Relaxed structures: VRu3Si2

One point defect at a time was put into VRu3Si2: Ru-on-Si antisite; Ru-on-V antisite; Ru vacancy (14-fold site). The perfect cell has 24 atoms. Its lattice was held, and the atoms relaxed.

VRu3Si2 (P4/mmm), spin-polarized, relaxed in r2SCAN:
{"group": "P4/mmm", "cell": {"a": 2.92, "c": 8.947}, "sites": [["Ru", "1d", 0.5, 0.5, 0.5], ["Ru", "2h", 0.5, 0.5, 0.1786], ["Si", "2g", 0, 0, 0.3353], ["V", "1a", 0, 0, 0]]}

A neutral Ru-on-Si antisite in VRu3Si2 (P4/mmm), 24-atom cell, spin-polarized, relaxed in r2SCAN (doubtful):
{"group": "I4mm", "cell": {"a": 5.839, "c": 17.895}, "sites": [["Ru", "2a", 0, 0, 0.1581], ["Ru", "8c", 0.2366, 0.2366, 0.5879], ["Ru", "8c", 0.2462, 0.2462, 0.7513], ["Ru", "8c", 0.249, 0.249, 0.9108], ["Si", "2a", 0, 0, 0.3309], ["Si", "2a", 0, 0, 0.6712], ["Si", "2a", 0, 0, 0.8337], ["Si", "4b", 0, 0.5, 0.1681], ["Si", "4b", 0, 0.5, 0.3335], ["V", "2a", 0, 0, 0.0064], ["V", "2a", 0, 0, 0.4951], ["V", "4b", 0, 0.5, 0.0006]]}

A neutral Ru-on-Si antisite in VRu3Si2 (P4/mmm), 24-atom cell, spin-polarized, relaxed in PBEsol:
{"group": "I4mm", "cell": {"a": 5.799, "c": 17.918}, "sites": [["Ru", "2a", 0, 0, 0.1576], ["Ru", "8c", 0.2363, 0.2363, 0.5877], ["Ru", "8c", 0.2471, 0.2471, 0.7511], ["Ru", "8c", 0.2487, 0.2487, 0.9111], ["Si", "2a", 0, 0, 0.331], ["Si", "2a", 0, 0, 0.6714], ["Si", "2a", 0, 0, 0.8337], ["Si", "4b", 0, 0.5, 0.168], ["Si", "4b", 0, 0.5, 0.3335], ["V", "2a", 0, 0, 0.007], ["V", "2a", 0, 0, 0.4948], ["V", "4b", 0, 0.5, 0.001]]}

A neutral Ru-on-V antisite in VRu3Si2 (P4/mmm), 24-atom cell, spin-polarized, relaxed in r2SCAN (doubtful: the result may have an error that comes from the set-up or the analysis):
{"group": "Fmm2", "cell": {"a": 8.258, "b": 17.895, "c": 8.258}, "sites": [["Ru", "4a", 0, 0, 0.0238], ["Ru", "8b", 0.25, 0.25, 0.4989], ["Ru", "8c", 0, 0.0846, 0.7459], ["Ru", "8c", 0, 0.0994, 0.2478], ["Ru", "8c", 0, 0.246, 0.7492], ["Ru", "16e", 0.2497, 0.0906, 0.4946], ["Si", "8c", 0, 0.1674, 0.9902], ["Si", "8c", 0, 0.1679, 0.505], ["Si", "16e", 0.2424, 0.1673, 0.7458], ["V", "4a", 0, 0, 0.4874], ["V", "8d", 0.2272, 0, 0.2371]]}

A neutral Ru-on-V antisite in VRu3Si2 (P4/mmm), 24-atom cell, spin-polarized, relaxed in PBEsol (doubtful: the result may have an error that comes from the set-up or the analysis):
{"group": "Fmm2", "cell": {"a": 8.202, "b": 17.918, "c": 8.202}, "sites": [["Ru", "4a", 0, 0, 0.0227], ["Ru", "8b", 0.25, 0.25, 0.4982], ["Ru", "8c", 0, 0.0848, 0.7463], ["Ru", "8c", 0, 0.0983, 0.248], ["Ru", "8c", 0, 0.2466, 0.7485], ["Ru", "16e", 0.2497, 0.0903, 0.4944], ["Si", "8c", 0, 0.1677, 0.9918], ["Si", "8c", 0, 0.1679, 0.5038], ["Si", "16e", 0.2437, 0.1675, 0.7458], ["V", "4a", 0, 0, 0.4912], ["V", "8d", 0.2291, 0, 0.2365]]}

A neutral Ru vacancy (14-fold site) in VRu3Si2 (P4/mmm), 24-atom cell, spin-polarized, relaxed in r2SCAN (doubtful: the result may have an error that comes from the set-up or the analysis):
{"group": "I4mm", "cell": {"a": 5.839, "c": 17.895}, "sites": [["Ru", "2a", 0, 0, 0.1596], ["Ru", "2a", 0, 0, 0.5014], ["Ru", "2a", 0, 0, 0.6667], ["Ru", "2a", 0, 0, 0.8368], ["Ru", "2a", 0, 0, 0.9965], ["Ru", "4b", 0, 0.5, 0.1627], ["Ru", "4b", 0, 0.5, 0.3375], ["Ru", "4b", 0, 0.5, 0.4995], ["Si", "8c", 0.2395, 0.2395, 0.4148], ["Si", "8c", 0.2499, 0.2499, 0.0824], ["V", "8c", 0.2398, 0.2398, 0.2529]]}

A neutral Ru vacancy (14-fold site) in VRu3Si2 (P4/mmm), 24-atom cell, spin-polarized, relaxed in PBEsol (doubtful: the result may have an error that comes from the set-up or the analysis):
{"group": "I4mm", "cell": {"a": 5.799, "c": 17.918}, "sites": [["Ru", "2a", 0, 0, 0.1615], ["Ru", "2a", 0, 0, 0.5013], ["Ru", "2a", 0, 0, 0.666], ["Ru", "2a", 0, 0, 0.8367], ["Ru", "2a", 0, 0, 0.9963], ["Ru", "4b", 0, 0.5, 0.1623], ["Ru", "4b", 0, 0.5, 0.3364], ["Ru", "4b", 0, 0.5, 0.4989], ["Si", "8c", 0.2383, 0.2383, 0.4149], ["Si", "8c", 0.2491, 0.2491, 0.0825], ["V", "8c", 0.2428, 0.2428, 0.2536]]}
